Relaxed structures: Sc3InGa2N6

In Sc3InGa2N6, one Ga atom in 4 (site 2 of 2) was replaced by Si or Zn. All runs used one cell of 24 atoms, in which the atoms and the lattice relaxed.

Si substituting for Ga (site 2 of 2) in Sc3InGa2N6 (Cm), 1 in 4, relaxed in PBEsol:
24
Lattice="1.7927 -3.1129 -5.0581 -1.7918 -3.1133 5.0587 -8.0685 1.5578 -0.0014" pbc="T T T"
In -1.188 -3.111 -4.214
N -2.793 -1.571 -3.78
N -5.819 -1.463 -2.947
Ga -7.161 -3.112 -2.515
Si -7.157 0.002 -2.506
N -0.419 -3.018 -2.076
Sc -2.073 -1.556 -1.682
N -3.585 -3.125 -1.337
Sc -5.109 -1.559 -0.871
N -6.666 0.001 -0.582
N -6.654 -3.108 -0.458
Ga -8.035 -4.662 0.01
Ga -8.036 -1.561 0.012
N -1.346 -1.561 0.486
N -1.341 -4.667 0.611
In -2.986 -3.116 0.842
N -4.558 -1.545 1.299
Sc -6.024 -3.115 1.664
Sc -6.061 0.004 1.658
N -7.61 -1.645 2.11
N -2.211 -3.212 2.98
Sc -3.862 -1.554 3.357
N -5.353 -3.099 3.742
Sc -6.901 -1.553 4.187

Zn substituting for Ga (site 2 of 2) in Sc3InGa2N6 (Cm), 1 in 4, relaxed in PBEsol:
24
Lattice="1.8096 -3.1609 -5.1357 -1.8069 -3.1523 5.1313 -8.0465 1.5819 0.0335" pbc="T T T"
Ga -6.209 -1.573 -5.075
In -1.162 -3.152 -4.269
N -2.735 -1.574 -3.816
N -5.682 -1.615 -2.998
Ga 0.903 -4.732 -2.561
Zn -7.123 0.004 -2.517
N -0.529 -3.19 -2.06
Sc -2.04 -4.738 -1.693
Sc -1.992 -1.578 -1.697
N -3.575 -3.153 -1.33
Sc -5.138 -1.57 -0.881
N -6.592 -3.157 -0.428
N -6.583 -0.001 -0.381
Ga -8.014 -1.571 0.059
N -1.36 -4.736 0.422
N -1.363 -1.576 0.485
In -2.97 -3.162 0.866
N -4.552 -1.583 1.306
Sc -6.045 -3.154 1.712
Sc -6.006 0.004 1.717
N -7.492 -1.543 2.135
N -2.339 -3.116 3.074
N -5.399 -3.155 3.796
Sc -6.957 -1.582 4.25
